Relaxed structures: In8As7Sb

In In8As7Sb, every As atom was replaced by N or P. Each began in the structure of In8As7Sb, and the atoms and the lattice relaxed within its symmetry.

In8As7Sb (P-4m2), relaxed in r2SCAN+SOC (our DFT code):
{"group": "P-4m2", "cell": {"a": 8.726, "c": 6.156}, "sites": [["As", "1a", 0, 0, 0], ["As", "2g", 0, 0.5, 0], ["As", "4i", 0.2462, 0.2462, 0.5], ["In", "4j", 0, 0.2481, 0.2459], ["In", "4k", 0.2398, 0.5, 0.7373], ["Sb", "1b", 0.5, 0.5, 0]]}

In8As7Sb (P-4m2), relaxed in HISS+SOC (our DFT code):
{"group": "P-4m2", "cell": {"a": 8.651, "c": 6.117}, "sites": [["As", "1a", 0, 0, 0], ["As", "2g", 0, 0.5, 0.9998], ["As", "4i", 0.2463, 0.2463, 0.5], ["In", "4j", 0, 0.2481, 0.246], ["In", "4k", 0.2401, 0.5, 0.7378], ["Sb", "1b", 0.5, 0.5, 0]]}

In8N7Sb (P-4m2), relaxed in PBEsol (our DFT code):
{"group": "P-4m2", "cell": {"a": 7.326, "c": 5.14}, "sites": [["In", "4j", 0, 0.2442, 0.2325], ["In", "4k", 0.2135, 0.5, 0.6956], ["N", "1a", 0, 0, 0], ["N", "2g", 0, 0.5, 0.9961], ["N", "4i", 0.2343, 0.2343, 0.5], ["Sb", "1b", 0.5, 0.5, 0]]}

In8N7Sb (P-4m2), relaxed in r2SCAN+SOC (our DFT code):
{"group": "P-4m2", "cell": {"a": 7.352, "c": 5.147}, "sites": [["In", "4j", 0, 0.244, 0.2329], ["In", "4k", 0.2136, 0.5, 0.6962], ["N", "1a", 0, 0, 0], ["N", "2g", 0, 0.5, 0.9957], ["N", "4i", 0.2344, 0.2344, 0.5], ["Sb", "1b", 0.5, 0.5, 0]]}

In8N7Sb (P-4m2), relaxed in HISS+SOC (our DFT code):
{"group": "P-4m2", "cell": {"a": 7.273, "c": 5.102}, "sites": [["In", "4j", 0, 0.244, 0.2334], ["In", "4k", 0.2138, 0.5, 0.6968], ["N", "1a", 0, 0, 0], ["N", "2g", 0, 0.5, 0.9952], ["N", "4i", 0.2348, 0.2348, 0.5], ["Sb", "1b", 0.5, 0.5, 0]]}

In8N7Sb (P-4m2), relaxed in LDA (CP2K):
{"group": "P-4m2", "cell": {"a": 7.288, "c": 5.116}, "sites": [["In", "4j", 0, 0.2443, 0.233], ["In", "4k", 0.2137, 0.5, 0.6968], ["N", "1a", 0, 0, 0], ["N", "2g", 0, 0.5, 0.9971], ["N", "4i", 0.2345, 0.2345, 0.5], ["Sb", "1b", 0.5, 0.5, 0]]}

In8P7Sb (P-4m2), relaxed in PBEsol (our DFT code):
{"group": "P-4m2", "cell": {"a": 8.433, "c": 5.942}, "sites": [["In", "4j", 0, 0.2472, 0.244], ["In", "4k", 0.2352, 0.5, 0.7314], ["P", "1a", 0, 0, 0], ["P", "2g", 0, 0.5, 0], ["P", "4i", 0.2444, 0.2444, 0.5], ["Sb", "1b", 0.5, 0.5, 0]]}

In8P7Sb (P-4m2), relaxed in r2SCAN+SOC (our DFT code):
{"group": "P-4m2", "cell": {"a": 8.47, "c": 5.973}, "sites": [["In", "4j", 0, 0.2472, 0.244], ["In", "4k", 0.2354, 0.5, 0.7316], ["P", "1a", 0, 0, 0], ["P", "2g", 0, 0.5, 0.9998], ["P", "4i", 0.2445, 0.2445, 0.5], ["Sb", "1b", 0.5, 0.5, 0]]}

In8P7Sb (P-4m2), relaxed in HISS+SOC (our DFT code):
{"group": "P-4m2", "cell": {"a": 8.399, "c": 5.938}, "sites": [["In", "4j", 0, 0.2473, 0.2441], ["In", "4k", 0.2356, 0.5, 0.7318], ["P", "1a", 0, 0, 0], ["P", "2g", 0, 0.5, 0.9995], ["P", "4i", 0.2445, 0.2445, 0.5], ["Sb", "1b", 0.5, 0.5, 0]]}

In8P7Sb (P-4m2), relaxed in HSE06 (VASP):
{"group": "P-4m2", "cell": {"a": 8.454, "c": 5.976}, "sites": [["In", "4j", 0, 0.2473, 0.244], ["In", "4k", 0.2355, 0.5, 0.7317], ["P", "1a", 0, 0, 0], ["P", "2g", 0, 0.5, 0.9996], ["P", "4i", 0.2445, 0.2445, 0.5], ["Sb", "1b", 0.5, 0.5, 0]]}

In8P7Sb (P-4m2), relaxed in LDA (CP2K):
{"group": "P-4m2", "cell": {"a": 8.377, "c": 5.901}, "sites": [["In", "4j", 0, 0.2472, 0.2441], ["In", "4k", 0.2355, 0.5, 0.7318], ["P", "1a", 0, 0, 0], ["P", "2g", 0, 0.5, 0], ["P", "4i", 0.2445, 0.2445, 0.5], ["Sb", "1b", 0.5, 0.5, 0]]}

In8P7Sb (P-4m2), held on the lattice of In8As7Sb, relaxed in r2SCAN (our DFT code):
{"group": "P-4m2", "cell": {"a": 8.729, "c": 6.158}, "sites": [["In", "4j", 0, 0.2467, 0.245], ["In", "4k", 0.2357, 0.5, 0.7333], ["P", "1a", 0, 0, 0], ["P", "2g", 0, 0.5, 0.9987], ["P", "4i", 0.2449, 0.2449, 0.5], ["Sb", "1b", 0.5, 0.5, 0]]}

In8P7Sb (P-4m2), held on the lattice of In8As7Sb, relaxed in PBEsol (our DFT code):
{"group": "P-4m2", "cell": {"a": 8.698, "c": 6.127}, "sites": [["In", "4j", 0, 0.2468, 0.2449], ["In", "4k", 0.2354, 0.5, 0.7327], ["P", "1a", 0, 0, 0], ["P", "2g", 0, 0.5, 0.9989], ["P", "4i", 0.2449, 0.2449, 0.5], ["Sb", "1b", 0.5, 0.5, 0]]}

In8P7Sb (P-4m2), held on the lattice of In8As7Sb, relaxed in r2SCAN+SOC (our DFT code):
{"group": "P-4m2", "cell": {"a": 8.726, "c": 6.156}, "sites": [["In", "4j", 0, 0.2467, 0.245], ["In", "4k", 0.2357, 0.5, 0.7333], ["P", "1a", 0, 0, 0], ["P", "2g", 0, 0.5, 0.9987], ["P", "4i", 0.2449, 0.2449, 0.5], ["Sb", "1b", 0.5, 0.5, 0]]}

In8P7Sb (P-4m2), held on the lattice of In8As7Sb, relaxed in HISS+SOC (our DFT code):
{"group": "P-4m2", "cell": {"a": 8.652, "c": 6.117}, "sites": [["In", "4j", 0, 0.2468, 0.245], ["In", "4k", 0.2359, 0.5, 0.7334], ["P", "1a", 0, 0, 0], ["P", "2g", 0, 0.5, 0.9984], ["P", "4i", 0.245, 0.245, 0.5], ["Sb", "1b", 0.5, 0.5, 0]]}

In8P7Sb (P-4m2), held on the lattice of In8As7Sb, relaxed in HSE06 (VASP):
{"group": "P-4m2", "cell": {"a": 8.708, "c": 6.147}, "sites": [["In", "4j", 0, 0.2468, 0.245], ["In", "4k", 0.2358, 0.5, 0.7333], ["P", "1a", 0, 0, 0], ["P", "2g", 0, 0.5, 0.9985], ["P", "4i", 0.245, 0.245, 0.5], ["Sb", "1b", 0.5, 0.5, 0]]}

In8P7Sb (P-4m2), held on the lattice of In8As7Sb, relaxed in LDA (CP2K):
{"group": "P-4m2", "cell": {"a": 8.64, "c": 6.082}, "sites": [["In", "4j", 0, 0.2468, 0.2449], ["In", "4k", 0.2357, 0.5, 0.7331], ["P", "1a", 0, 0, 0], ["P", "2g", 0, 0.5, 0.999], ["P", "4i", 0.245, 0.245, 0.5], ["Sb", "1b", 0.5, 0.5, 0]]}
